Computed properties of SnGe4SSe4 (C2/m)

The starting structure is that of GeSe (Fm-3m), with 1/5 of the Se replaced by S and 1/5 of the Ge replaced by Sn in one ordered arrangement.

Method
GPAW relaxed the cell in PBEsol, with GPAW's PBE PAW data sets, plane waves to 550 eV, Gaussian smearing of 0.02 eV. A copy was also relaxed with the machine-learned potential PET-OMAD-S.

Computing times, on virtual CPUs of a shared server
Method | k-points | One run
PBEsol (GPAW) | 6×6×6 | 5 min on 8 CPUs
r2SCAN (GPAW) | 6×6×6 | 41 min on 8 CPUs
r2SCANh (VASP) | 4×4×4 | not given
PET-OMAD-S | n/a | under 1 s on 1 CPU
One run is the wall time to compute the 10-atom cell from scratch, at fixed geometry with those k-points, plus any analysis of its bands, orbitals and charges, which differs between methods.

A machine-learned potential finds that this structure, once disturbed, distorts and gains at least 18 meV per atom. The formation energy's elemental references include the S8 molecule.

Structure
The crystal is monoclinic (C2/m). Its primitive cell in extended XYZ format, in Å:
10
Lattice="-3.9515 0 0 1.9758 6.5559 -0.0001 1.9758 1.7761 -8.4517" pbc="T T T"
S 0 4.166 -4.226
Ge 1.976 5.879 -3.424
Ge 0 5.356 -6.65
Ge 0 2.976 -1.802
Ge -1.976 2.453 -5.027
Se 1.976 3.71 -7.57
Se -1.976 1.142 -2.641
Se 1.976 7.19 -5.811
Se -1.976 4.622 -0.882
Sn -1.976 0 0

Stability
The polar vibrations of monochalcogenides of Ge, Sn or Pb are sensitive to the pseudopotential, the basis and, with a narrow gap or none, the k-mesh. Under one functional, two programs can differ on them by tens of cm⁻¹, and even on whether the cell is stable, so a difference between methods needn't come from the functional. At 0 K, local-orbital rev-vdW-DF2 in the program CP2K finds it unstable, with imaginary vibration at the zone centre (down to 99i cm⁻¹).

Properties
Property | Method and value
Formation energy (eV/atom) | PBEsol gives −0.281, PET-OMAD-S gives −0.274
Volume per atom (Å³) | PBEsol gives 21.89, PET-OMAD-S gives 21.90
Bulk modulus (GPa) | PET-OMAD-S gives 58
Shear modulus (GPa) | PET-OMAD-S gives 30

It has no band gap in PBEsol. Local-orbital rev-vdW-DF2 in the program CP2K disagrees on the volume per atom, giving 23.62 Å³.